Relaxed structures: AuAlSTe

In AuAlSTe, every Al atom was replaced by Sc, Ga or In. Each began in the structure of AuAlSTe, and the atoms and the lattice relaxed within its symmetry.

AuScSTe (R3m), held on the lattice of AuAlSTe, relaxed in PBE+D3(BJ) (GPAW):
{"group": "R3m", "cell": {"a": 4.209, "c": 19.855}, "sites": [["Au", "3a", 0, 0, 0.2876], ["S", "3a", 0, 0, 0.6061], ["Sc", "3a", 0, 0, 0.7262], ["Te", "3a", 0, 0, 0.1301]]}
